Relaxed structures: Zn3O2S

Films of Zn3O2S with (100) faces were cut to different thicknesses. Each has the bulk's composition, and bare surfaces. Indices refer to the conventional cell of the ordered crystal (Imm2). The in-plane lattice was held at the bulk's, and all atoms relaxed.

The (100) surface of Zn3O2S (Imm2), 6.9 Å film, relaxed in PBE (GPAW):
24
Lattice="4.822 0 0 0 10.4195 0 0 0 18.2096" pbc="T T F"
S 3.583 0 6.012
O 3.499 3.438 6.689
O 3.499 6.982 6.689
Zn 2.517 1.815 6.829
Zn 2.893 5.21 6.819
Zn 2.517 8.604 6.829
Zn 0.113 0 7.959
O 1.119 1.741 8.206
O 1.119 8.678 8.206
Zn 4.675 3.295 8.254
S 1.133 5.21 8.339
Zn 4.675 7.125 8.254
S 3.544 0 9.871
Zn 2.264 1.915 9.956
O 3.53 3.468 10.004
O 3.53 6.951 10.004
Zn 2.264 8.504 9.956
Zn 2.524 5.21 10.251
Zn 0.482 0 11.391
Zn 0.106 3.395 11.38
Zn 0.106 7.025 11.38
O 1.088 1.772 11.521
O 1.088 8.648 11.521
S 1.172 5.21 12.198
